Monoclinic Au4BSi from first principles

Au4BSi was built from Pt4BSi (C2/m) by replacing Pt by Au.

Method
r2SCAN: meta-GGA DFT (our DFT code), gave the structure
HSE06: hybrid DFT (our DFT code), relaxed for itself
PBEsol: plane-wave DFT (our DFT code), relaxed for itself

Computing times, on virtual CPUs of a shared AMD EPYC server
Method | k-points | One run
r2SCAN (our DFT code) | 10×10×7 | 1.7 min on 1 CPU
r2SCAN (VASP) | 10×10×7 | not given
PBEsol (our DFT code) | 10×10×7 | 58 s on 1 CPU
r2SCAN-L (VASP) | 10×10×7 | not given
r2SCAN+rVV10 (our DFT code) | 10×10×7 | 51 s on 1 CPU
HSE06 (our DFT code) | 8×8×6 | 1.7 min on 6 CPUs
One run is the wall time to compute the 6-atom cell from scratch, at fixed geometry with those k-points, plus any analysis of its bands, orbitals and charges, which differs between methods.

A machine-learned potential finds that this structure, once disturbed, distorts and gains at least 58 meV per atom. HSE06 tends to make a metal's bands too wide and its moments too large, so a GGA is often nearer to measurement. The density of states is a broadened average over interpolated bands, and can be 20% or more from the value at the Fermi level itself.

Structure
data_Au4BSi
_symmetry_space_group_name_H-M 'C2/m'
_symmetry_Int_Tables_number 12
_cell_length_a 5.868
_cell_length_b 6.111
_cell_length_c 5.992
_cell_angle_alpha 90
_cell_angle_beta 105.01
_cell_angle_gamma 90
loop_
_atom_site_label
_atom_site_fract_x
_atom_site_fract_y
_atom_site_fract_z
B1 0 0.5 0.5
Si1 0 0 0
Au1 0.3449 0.2491 0.2597

Properties
Method | Formation energy (eV/atom) | Volume per atom (Å³) | Density of states at E_F (states/eV per atom) | Highest phonon at Γ (cm⁻¹)
r2SCAN | 0.323 | 17.29 | 0.26 | n/a
HSE06 | 0.384 | 16.98 | 0.24 | n/a
PBEsol | 0.274 | 16.44 | 0.33 | 562

It has no band gap in r2SCAN. It has none in HSE06 either. The machine-learned potential MACE-MPA-0 has no result, as it relaxes the crystal to another structure.

Stability
At 0 K, PBEsol finds it unstable, with imaginary vibration at the zone centre (down to 229i cm⁻¹). In r2SCAN it is unstable against its elements.